Relaxed structures: HfNb2CN2

In HfNb2CN2, every Nb atom was replaced by Zr, Mo, Ta or W. Each began in the structure of HfNb2CN2, and the atoms and the lattice relaxed within its symmetry.

HfMo2CN2 (P-3m1), held on the lattice of HfNb2CN2, relaxed in PBEsol (VASP):
{"group": "P-3m1", "cell": {"a": 3.149, "c": 7.672}, "sites": [["C", "1a", 0, 0, 0], ["Hf", "1b", 0, 0, 0.5], ["Mo", "2d", "1/3", "2/3", 0.1643], ["N", "2d", "1/3", "2/3", 0.6657]]}
